Relaxed structures: YSc4Pd5

Films of YSc4Pd5 with (110) faces were cut to different thicknesses. Each has the bulk's composition, and bare surfaces. The in-plane lattice was held at the bulk's, and all atoms relaxed.

The (110) surface of YSc4Pd5 (P4/mmm), 4.7 Å film, relaxed in r2SCAN:
20
Lattice="16.5335 0 0 0 4.7379 0 0 0 15.3437" pbc="T T F"
Y 0 2.369 6.363
Sc 3.415 2.369 6.489
Sc 6.65 2.369 6.492
Sc 9.884 2.369 6.492
Sc 13.118 2.369 6.489
Pd 5.032 0 6.749
Pd 11.501 0 6.749
Pd 1.826 0 6.766
Pd 8.267 0 6.753
Pd 14.707 0 6.766
Pd 1.826 2.369 8.577
Pd 5.032 2.369 8.595
Pd 8.267 2.369 8.591
Pd 11.501 2.369 8.595
Pd 14.707 2.369 8.577
Sc 3.415 0 8.854
Sc 6.65 0 8.852
Sc 9.884 0 8.852
Sc 13.118 0 8.854
Y 0 0 8.981

The (110) surface of YSc4Pd5 (P4/mmm), 4.7 Å film, relaxed in PBEsol:
20
Lattice="16.3712 0 0 0 4.6989 0 0 0 15.3437" pbc="T T F"
Y 0 2.349 6.368
Sc 3.381 2.349 6.487
Sc 6.584 2.349 6.488
Sc 9.787 2.349 6.488
Sc 12.99 2.349 6.487
Pd 1.803 0 6.779
Pd 4.984 0 6.76
Pd 8.186 0 6.764
Pd 11.387 0 6.76
Pd 14.568 0 6.779
Pd 1.803 2.349 8.564
Pd 4.984 2.349 8.584
Pd 8.186 2.349 8.58
Pd 11.387 2.349 8.584
Pd 14.568 2.349 8.564
Sc 3.381 0 8.857
Sc 6.584 0 8.856
Sc 9.787 0 8.856
Sc 12.99 0 8.857
Y 0 0 8.975

The (110) surface of YSc4Pd5 (P4/mmm), 7.0 Å film, relaxed in r2SCAN:
30
Lattice="16.5335 0 0 0 4.7379 0 0 0 17.6875" pbc="T T F"
Y 0 2.369 6.286
Sc 3.397 2.369 6.54
Sc 6.651 2.369 6.526
Sc 9.883 2.369 6.526
Sc 13.137 2.369 6.54
Pd 1.863 0 6.667
Pd 5.039 0 6.706
Pd 8.267 0 6.704
Pd 11.495 0 6.706
Pd 14.67 0 6.667
Y 0 0 8.844
Sc 3.403 0 8.844
Sc 6.65 0 8.844
Sc 9.883 0 8.844
Sc 13.13 0 8.844
Pd 1.84 2.369 8.844
Pd 5.06 2.369 8.844
Pd 8.267 2.369 8.844
Pd 11.474 2.369 8.844
Pd 14.693 2.369 8.844
Pd 1.863 0 11.021
Pd 5.039 0 10.981
Pd 8.267 0 10.983
Pd 11.495 0 10.981
Pd 14.67 0 11.021
Sc 3.397 2.369 11.147
Sc 13.137 2.369 11.147
Sc 6.651 2.369 11.161
Sc 9.883 2.369 11.161
Y 0 2.369 11.402

The (110) surface of YSc4Pd5 (P4/mmm), 7.0 Å film, relaxed in PBEsol:
30
Lattice="16.3712 0 0 0 4.6989 0 0 0 17.6875" pbc="T T F"
Y 0 2.349 6.317
Sc 6.586 2.349 6.536
Sc 9.786 2.349 6.536
Sc 3.366 2.349 6.552
Sc 13.005 2.349 6.552
Pd 1.84 0 6.685
Pd 4.991 0 6.717
Pd 8.186 0 6.716
Pd 11.381 0 6.717
Pd 14.531 0 6.685
Y 0 0 8.844
Sc 3.371 0 8.844
Sc 6.585 0 8.844
Sc 9.786 0 8.844
Sc 13 0 8.844
Pd 1.816 2.349 8.844
Pd 5.009 2.349 8.844
Pd 8.186 2.349 8.844
Pd 11.362 2.349 8.844
Pd 14.555 2.349 8.844
Pd 1.84 0 11.003
Pd 4.991 0 10.97
Pd 8.186 0 10.972
Pd 11.381 0 10.97
Pd 14.531 0 11.003
Sc 3.366 2.349 11.136
Sc 13.005 2.349 11.136
Sc 6.586 2.349 11.151
Sc 9.786 2.349 11.151
Y 0 2.349 11.371

The (110) surface of YSc4Pd5 (P4/mmm), 9.4 Å film, relaxed in r2SCAN:
40
Lattice="16.5335 0 0 0 4.7379 0 0 0 20.0312" pbc="T T F"
Y 0 2.369 6.27
Sc 3.424 2.369 6.494
Sc 6.655 2.369 6.493
Sc 9.879 2.369 6.493
Sc 13.11 2.369 6.494
Pd 1.883 0 6.69
Pd 5.05 0 6.742
Pd 8.267 0 6.736
Pd 11.484 0 6.742
Pd 14.651 0 6.69
Pd 1.875 2.369 8.733
Pd 14.658 2.369 8.733
Y 0 0 8.817
Pd 5.068 2.369 8.784
Pd 8.267 2.369 8.773
Pd 11.465 2.369 8.784
Sc 3.412 0 8.879
Sc 6.653 0 8.871
Sc 9.88 0 8.871
Sc 13.121 0 8.879
Pd 5.068 0 11.247
Pd 11.465 0 11.247
Y 0 2.369 11.214
Sc 3.412 2.369 11.152
Sc 6.653 2.369 11.16
Sc 9.88 2.369 11.16
Sc 13.121 2.369 11.152
Pd 1.875 0 11.298
Pd 8.267 0 11.258
Pd 14.658 0 11.298
Pd 1.883 2.369 13.342
Pd 5.05 2.369 13.289
Pd 8.267 2.369 13.295
Pd 11.484 2.369 13.289
Pd 14.651 2.369 13.342
Sc 3.424 0 13.538
Sc 6.655 0 13.538
Sc 9.879 0 13.538
Sc 13.11 0 13.538
Y 0 0 13.761

The (110) surface of YSc4Pd5 (P4/mmm), 9.4 Å film, relaxed in PBEsol:
40
Lattice="16.3712 0 0 0 4.6989 0 0 0 20.0312" pbc="T T F"
Y 0 2.349 6.306
Sc 3.392 2.349 6.505
Sc 6.589 2.349 6.504
Sc 9.782 2.349 6.504
Sc 12.979 2.349 6.505
Pd 1.86 0 6.719
Pd 14.511 0 6.719
Pd 5.001 0 6.764
Pd 8.186 0 6.76
Pd 11.37 0 6.764
Pd 1.852 2.349 8.722
Pd 14.519 2.349 8.722
Y 0 0 8.836
Pd 5.017 2.349 8.777
Pd 8.186 2.349 8.765
Pd 11.355 2.349 8.777
Sc 3.378 0 8.894
Sc 6.588 0 8.887
Sc 9.784 0 8.887
Sc 12.993 0 8.894
Sc 3.378 2.349 11.137
Sc 6.588 2.349 11.144
Sc 9.784 2.349 11.144
Sc 12.993 2.349 11.137
Y 0 2.349 11.195
Pd 1.852 0 11.309
Pd 5.017 0 11.254
Pd 8.186 0 11.266
Pd 11.355 0 11.254
Pd 14.519 0 11.309
Pd 1.86 2.349 13.313
Pd 5.001 2.349 13.267
Pd 8.186 2.349 13.271
Pd 11.37 2.349 13.267
Pd 14.511 2.349 13.313
Sc 3.392 0 13.527
Sc 6.589 0 13.527
Sc 9.782 0 13.527
Sc 12.979 0 13.527
Y 0 0 13.725
